Relaxed structures: Ti2Ta5

Films of Ti2Ta5 with (100) faces were cut to different thicknesses. Each has the bulk's composition, and bare surfaces. The in-plane lattice was held at the bulk's, and all atoms relaxed.

The (100) surface of Ti2Ta5 (I4/mmm), 4.9 Å film, relaxed in r2SCAN:
21
Lattice="22.7585 0 0 0 3.3098 0 0 0 16.2743" pbc="T T F"
Ti 4.874 1.655 6.57
Ti 17.885 1.655 6.57
Ta 1.691 1.655 6.714
Ta 8.055 1.655 6.715
Ta 11.379 1.655 6.717
Ta 14.703 1.655 6.715
Ta 21.068 1.655 6.714
Ta 0 0 8.137
Ta 3.34 0 8.137
Ti 6.439 0 8.137
Ta 9.705 0 8.137
Ta 13.053 0 8.137
Ti 16.32 0 8.137
Ta 19.419 0 8.137
Ta 1.691 1.655 9.56
Ta 8.055 1.655 9.56
Ta 11.379 1.655 9.558
Ta 14.703 1.655 9.56
Ta 21.068 1.655 9.56
Ti 4.874 1.655 9.705
Ti 17.885 1.655 9.705

The (100) surface of Ti2Ta5 (I4/mmm), 4.9 Å film, relaxed in PBEsol:
21
Lattice="22.6296 0 0 0 3.2761 0 0 0 16.2743" pbc="T T F"
Ti 4.849 1.638 6.601
Ti 17.781 1.638 6.601
Ta 1.671 1.638 6.711
Ta 8.012 1.638 6.717
Ta 11.315 1.638 6.713
Ta 14.617 1.638 6.717
Ta 20.958 1.638 6.711
Ta 0 0 8.137
Ta 3.314 0 8.137
Ti 6.418 0 8.137
Ta 9.654 0 8.137
Ta 12.975 0 8.137
Ti 16.211 0 8.137
Ta 19.316 0 8.137
Ta 1.671 1.638 9.563
Ta 8.012 1.638 9.557
Ta 11.315 1.638 9.561
Ta 14.617 1.638 9.557
Ta 20.958 1.638 9.563
Ti 4.849 1.638 9.673
Ti 17.781 1.638 9.673

The (100) surface of Ti2Ta5 (I4/mmm), 6.5 Å film, relaxed in r2SCAN (doubtful: the cells may differ in a second way, such as a distortion that only some of them made, so their differences needn't come from the stated change):
28
Lattice="22.7585 0 0 0 3.3098 0 0 0 17.9115" pbc="T T F"
Ta 1.793 1.655 6.332
Ta 20.966 1.655 6.332
Ti 5.132 1.655 6.536
Ti 17.626 1.655 6.536
Ta 8.336 1.655 6.817
Ta 14.422 1.655 6.817
Ta 11.379 1.655 6.893
Ta 0 0 7.675
Ta 3.34 0 7.864
Ta 19.418 0 7.864
Ti 6.601 0 8.24
Ti 16.157 0 8.24
Ta 9.772 0 8.523
Ta 12.987 0 8.523
Ta 1.608 1.655 9.388
Ta 21.151 1.655 9.388
Ti 4.778 1.655 9.672
Ti 17.98 1.655 9.672
Ta 8.039 1.655 10.047
Ta 14.719 1.655 10.047
Ta 11.379 1.655 10.236
Ta 0 0 11.019
Ta 3.043 0 11.095
Ta 19.715 0 11.095
Ti 6.247 0 11.375
Ti 16.512 0 11.375
Ta 9.587 0 11.58
Ta 13.172 0 11.58

The (100) surface of Ti2Ta5 (I4/mmm), 6.5 Å film, relaxed in PBEsol (doubtful: the cells may differ in a second way, such as a distortion that only some of them made, so their differences needn't come from the stated change):
28
Lattice="22.6296 0 0 0 3.2761 0 0 0 17.9115" pbc="T T F"
Ta 1.784 1.638 6.35
Ta 20.846 1.638 6.35
Ti 5.111 1.638 6.561
Ti 17.519 1.638 6.561
Ta 8.278 1.638 6.834
Ta 14.352 1.638 6.834
Ta 11.315 1.638 6.887
Ta 0 0 7.698
Ta 3.328 0 7.883
Ta 19.302 0 7.883
Ti 6.555 0 8.253
Ti 16.075 0 8.253
Ta 9.717 0 8.52
Ta 12.913 0 8.52
Ta 1.598 1.638 9.391
Ta 21.032 1.638 9.391
Ti 4.76 1.638 9.658
Ti 17.869 1.638 9.658
Ta 7.987 1.638 10.029
Ta 14.642 1.638 10.029
Ta 11.315 1.638 10.214
Ta 0 0 11.024
Ta 3.037 0 11.078
Ta 19.592 0 11.078
Ti 6.204 0 11.35
Ti 16.425 0 11.35
Ta 9.531 0 11.561
Ta 13.099 0 11.561

The (100) surface of Ti2Ta5 (I4/mmm), 8.2 Å film, relaxed in r2SCAN:
35
Lattice="22.7585 0 0 0 3.3098 0 0 0 19.5486" pbc="T T F"
Ti 4.925 1.655 6.547
Ti 17.833 1.655 6.547
Ta 1.679 1.655 6.684
Ta 8.1 1.655 6.678
Ta 11.379 1.655 6.655
Ta 14.658 1.655 6.678
Ta 21.079 1.655 6.684
Ta 0 0 8.097
Ta 3.331 0 8.077
Ti 6.47 0 8.133
Ta 9.725 0 8.1
Ta 13.034 0 8.1
Ti 16.288 0 8.133
Ta 19.427 0 8.077
Ta 1.648 1.655 9.774
Ti 4.842 1.655 9.774
Ta 8.129 1.655 9.774
Ta 11.379 1.655 9.774
Ta 14.63 1.655 9.774
Ti 17.916 1.655 9.774
Ta 21.11 1.655 9.774
Ti 6.47 0 11.416
Ta 9.725 0 11.448
Ta 13.034 0 11.448
Ti 16.288 0 11.416
Ta 0 0 11.452
Ta 3.331 0 11.471
Ta 19.427 0 11.471
Ta 1.679 1.655 12.865
Ta 8.1 1.655 12.871
Ta 11.379 1.655 12.894
Ta 14.658 1.655 12.871
Ta 21.079 1.655 12.865
Ti 4.925 1.655 13.002
Ti 17.833 1.655 13.002

The (100) surface of Ti2Ta5 (I4/mmm), 8.2 Å film, relaxed in PBEsol:
35
Lattice="22.6296 0 0 0 3.2761 0 0 0 19.5486" pbc="T T F"
Ti 4.893 1.638 6.576
Ti 17.737 1.638 6.576
Ta 1.676 1.638 6.698
Ta 8.037 1.638 6.703
Ta 11.315 1.638 6.668
Ta 14.592 1.638 6.703
Ta 20.954 1.638 6.698
Ta 0 0 8.107
Ta 3.314 0 8.096
Ti 6.43 0 8.143
Ta 9.669 0 8.11
Ta 12.961 0 8.11
Ti 16.2 0 8.143
Ta 19.316 0 8.096
Ta 1.633 1.638 9.774
Ti 4.823 1.638 9.774
Ta 8.077 1.638 9.774
Ta 11.315 1.638 9.774
Ta 14.552 1.638 9.774
Ti 17.807 1.638 9.774
Ta 20.996 1.638 9.774
Ta 0 0 11.441
Ti 6.43 0 11.405
Ta 9.669 0 11.438
Ta 12.961 0 11.438
Ti 16.2 0 11.405
Ta 3.314 0 11.452
Ta 19.316 0 11.452
Ta 8.037 1.638 12.846
Ta 14.592 1.638 12.846
Ta 1.676 1.638 12.851
Ta 11.315 1.638 12.881
Ta 20.954 1.638 12.851
Ti 4.893 1.638 12.973
Ti 17.737 1.638 12.973
